Crystal record: EuMoB3 (P21/m)

The starting structure is that of HoMoB3 (P21/m), with Ho replaced by Eu.

VASP relaxed the atoms and the lattice in PBE+U, with PBE PAW potentials (B, Mo_pv, Eu), a 520 eV cutoff, Gaussian smearing of 0.1 eV, U = 6 eV on Eu f and 5×9×4 k-points along the computed cell's own vectors. The spins are collinear and spin–orbit coupling is left out, so no moment has an orbital part. An atom's moment is the part within a sphere round it, so the atoms' moments needn't add up to the cell's. In a test, a search of spin orders like the one below ended with antiparallel spins for three in four known antiferromagnets, and with parallel ones for seven in eight ferromagnets.

Computing times, on virtual CPUs of a shared Intel Xeon server
Method | k-points | Work | Runs | Total CPU time
PBE+U (VASP) | 5×9×4 | 1 cell of 10 atoms, relaxed | 7 | 14 h
A total includes any relaxation, mostly from another method's geometry, and further runs for band edges, spin states, other properties or references, whose cells and meshes can differ.

The PBE+U formation energy is against the pure elements, each relaxed by the same method, and has no fitted corrections. In a test on known compounds, such values lay typically 0.05 eV per atom from measured enthalpies, and over 0.18 in one case of ten. It doesn't show whether the crystal is stable against other compounds.

Property | Method and value
Net spin moment of the 10-atom cell | PBE+U gives 14.33 μB
Formation energy | PBE+U gives −0.329 eV/atom
Volume | PBE+U gives 12.01 Å³ per atom

In PBE+U the state given has parallel spins, and no gap or one of under 0.1 eV. Its spins started with sizes of 7 μB on Eu. The crystal was first relaxed from a start with parallel spins, and two other patterns of signs were then tried at that geometry. The first state is the one given. The nearest other had antiparallel spins that cancel, and lay 2 meV per atom of Eu above it. So small a difference leaves the true order open. The relaxation kept the symmetry of the atoms and their starting spins. Any distortions of under 0.02 Å were then averaged out.

The crystal is monoclinic, P21/m (No. 11), with a = 5.596 Å, b = 3.130 Å, c = 7.090 Å, β = 104.7°. These and the sites are of the conventional cell, and the computed one has 10 atoms.

Element | Site | Position | Spin moment in PBE+U (μB)
B | 2e | 0.0599, 3/4, 0.5353 | 0.00
B | 2e | 0.0869, 3/4, 0.0061 | −0.01
B | 2e | 0.4177, 3/4, 0.0063 | −0.01
Mo | 2e | 0.1789, 1/4, 0.7889 | 0.03
Eu | 2e | 0.3448, 1/4, 0.3013 | 6.71